Relaxed structures: SnSiSe4

Biaxial strain was applied to SnSiSe4 in the (010) plane. Positive strain is tensile. Indices refer to the conventional cell of the ordered crystal (C2). The atoms and the rest of the lattice relaxed, so that the only stress is the imposed one.

SnSiSe4 (C2), -1.5% biaxial strain in the (010) plane, relaxed in PBEsol (VASP):
{"group": "C2", "cell": {"a": 5.694, "b": 11.886, "c": 10.675, "beta": 95.44}, "sites": [["Se", "2a", 0, 0.4421, 0], ["Se", "2b", 0, 0.5686, 0.5], ["Se", "4c", 0.0927, 0.981, 0.7365], ["Se", "4c", 0.0972, 0.3278, 0.6622], ["Se", "4c", 0.1918, 0.6845, 0.878], ["Si", "4c", 0.1452, 0.3484, 0.1791], ["Sn", "4c", 0.1413, 0.6529, 0.2997]]}

SnSiSe4 (C2), -3% biaxial strain in the (010) plane, relaxed in PBEsol (VASP):
{"group": "C2", "cell": {"a": 5.607, "b": 12.015, "c": 10.513, "beta": 95.44}, "sites": [["Se", "2a", 0, 0.4451, 0], ["Se", "2b", 0, 0.5675, 0.5], ["Se", "4c", 0.0844, 0.9799, 0.7337], ["Se", "4c", 0.1018, 0.3272, 0.6609], ["Se", "4c", 0.1996, 0.6856, 0.8803], ["Si", "4c", 0.1472, 0.3498, 0.1796], ["Sn", "4c", 0.1438, 0.6511, 0.2971]]}

SnSiSe4 (C2), -4.5% biaxial strain in the (010) plane, relaxed in PBEsol (VASP):
{"group": "C2", "cell": {"a": 5.521, "b": 12.145, "c": 10.35, "beta": 95.44}, "sites": [["Se", "2a", 0, 0.4485, 0], ["Se", "2b", 0, 0.567, 0.5], ["Se", "4c", 0.0762, 0.9784, 0.7306], ["Se", "4c", 0.1088, 0.3268, 0.6601], ["Se", "4c", 0.2099, 0.6866, 0.8828], ["Si", "4c", 0.1483, 0.3512, 0.1799], ["Sn", "4c", 0.1455, 0.6492, 0.2937]]}

SnSiSe4 (C2), -4.5% biaxial strain in the (010) plane, other dimensions held, relaxed in PBEsol (VASP):
{"group": "C2", "cell": {"a": 5.521, "b": 11.756, "c": 10.35, "beta": 95.44}, "sites": [["Se", "2a", 0, 0.4501, 0], ["Se", "2b", 0, 0.5675, 0.5], ["Se", "4c", 0.0711, 0.9787, 0.731], ["Se", "4c", 0.1039, 0.3292, 0.6589], ["Se", "4c", 0.2113, 0.6822, 0.8853], ["Si", "4c", 0.1491, 0.3509, 0.1797], ["Sn", "4c", 0.1422, 0.6501, 0.2926]]}
